Trigonal TaSiGe2 from first principles

TaSiGe2 was built from TaSiC2 (R-3m; itself made from TiMoC2 by substitution) by replacing C by Ge.

The geometry is from PBEsol (420 eV cutoff) under symmetry constraints. Values from the machine-learned potential PET-MAD-S 1.6 follow a separate relaxation.

Computing times, on virtual CPUs of a shared Intel Xeon (Granite Rapids) server
Method | k-points | One run
PBEsol | 12×12×12 | 44 s on 1 CPU
r2SCAN | 12×12×12 | 56 s on 1 CPU
PET-MAD-S 1.6 | n/a | under 1 s on 1 CPU
One run is the wall time to compute the 4-atom cell from scratch, at fixed geometry with those k-points, plus any analysis of its bands, orbitals and charges, which differs between methods.

The cell's proportions changed by 26% as it relaxed. The plasma energy is the unscreened one, from the bands' slopes on the Fermi surface, which was sampled on a fine grid of its own, and not on the k-mesh. It is not the plasmon's energy, which is shifted by transitions between bands. Among metals that have been measured, Drude fits to optical data mostly come within 10% of such values for simple and noble metals. They are up to about 40% lower for transition metals and their compounds, and lower still for strongly correlated ones. The mean over directions is a root mean square. Spin-orbit coupling can matter with Ta: in tests on metals with 5d elements, it lowered the plasma energy by 5% typically and 17% at most. The product ρλ of resistivity and mean free path follows from the Fermi surface alone, which was sampled on a fine grid of its own, and not on the k-mesh. It assumes one mean free path λ for all electrons, and gives neither ρ nor λ by itself. The smaller it is, the less resistivity a thin film's or wire's surfaces add. As a guide to real films it is rough: among metals that have been measured, fits to resistivity against thickness match it for some, and are larger for most, at times tenfold. The mean over directions is a harmonic one. Spin-orbit coupling can matter with Ta: in tests on W and Pt, it raised ρλ by 10 to 25%.

data_TaSiGe2
_symmetry_space_group_name_H-M 'R-3m'
_symmetry_Int_Tables_number 166
_cell_length_a 3.312
_cell_length_b 3.312
_cell_length_c 21.212
_cell_angle_alpha 90
_cell_angle_beta 90
_cell_angle_gamma 120
loop_
_atom_site_label
_atom_site_fract_x
_atom_site_fract_y
_atom_site_fract_z
Ge1 0 0 0.2542
Si1 0 0 0
Ta1 0 0 0.5

Property | PBEsol | PET-MAD-S 1.6
Formation energy (eV/atom) | 0.198 | 0.307
Volume per atom (Å³) | 16.80 | 16.57
Drude plasma energy (mean over directions), in eV | 5.75 | n/a
Resistivity times mean free path, ρλ (mean over directions), in 10⁻¹⁶ Ω m² | 12.34 | n/a

It has no band gap in PBEsol, and the states at the Fermi level are mainly Ta d and Ge p.

At 0 K, PBEsol finds an imaginary vibration in a supercell of 108 atoms, which may only come from too few k-points. In PBEsol it is unstable against its elements.